Relaxed structures: MnFePtNi

Biaxial strain was applied to MnFePtNi in the (001) plane. Positive strain is tensile. Indices refer to the conventional cell of the ordered crystal (Pmmm). On the tetragonal axes of the simpler crystal in which Mn and Fe aren't told apart, (001) is of the type {001}. The atoms and the rest of the lattice relaxed, so that the only stress is the imposed one.

MnFePtNi (Pmmm), -0.75% biaxial strain in the (001) plane, spin-polarized, relaxed in PBEsol (VASP):
{"group": "Pmmm", "cell": {"a": 3.612, "b": 3.634, "c": 3.707}, "sites": [["Fe", "1a", 0, 0, 0], ["Mn", "1f", 0.5, 0.5, 0], ["Ni", "1g", 0, 0.5, 0.5], ["Pt", "1d", 0.5, 0, 0.5]]}

MnFePtNi (Pmmm), +0.75% biaxial strain in the (001) plane, spin-polarized, relaxed in PBEsol (VASP):
{"group": "Pmmm", "cell": {"a": 3.651, "b": 3.666, "c": 3.689}, "sites": [["Fe", "1a", 0, 0, 0], ["Mn", "1g", 0, 0.5, 0.5], ["Ni", "1d", 0.5, 0, 0.5], ["Pt", "1f", 0.5, 0.5, 0]]}

MnFePtNi (Pmmm), +1.5% biaxial strain in the (001) plane, spin-polarized, relaxed in PBEsol (VASP):
{"group": "Pmmm", "cell": {"a": 3.623, "b": 3.694, "c": 3.716}, "sites": [["Fe", "1b", 0.5, 0, 0], ["Mn", "1h", 0.5, 0.5, 0.5], ["Ni", "1c", 0, 0, 0.5], ["Pt", "1e", 0, 0.5, 0]]}

MnFePtNi (Pmmm), +1.5% biaxial strain in the (001) plane, other dimensions held, spin-polarized, relaxed in PBEsol (VASP):
{"group": "Pmmm", "cell": {"a": 3.679, "b": 3.694, "c": 3.716}, "sites": [["Fe", "1b", 0.5, 0, 0], ["Mn", "1h", 0.5, 0.5, 0.5], ["Ni", "1c", 0, 0, 0.5], ["Pt", "1e", 0, 0.5, 0]]}
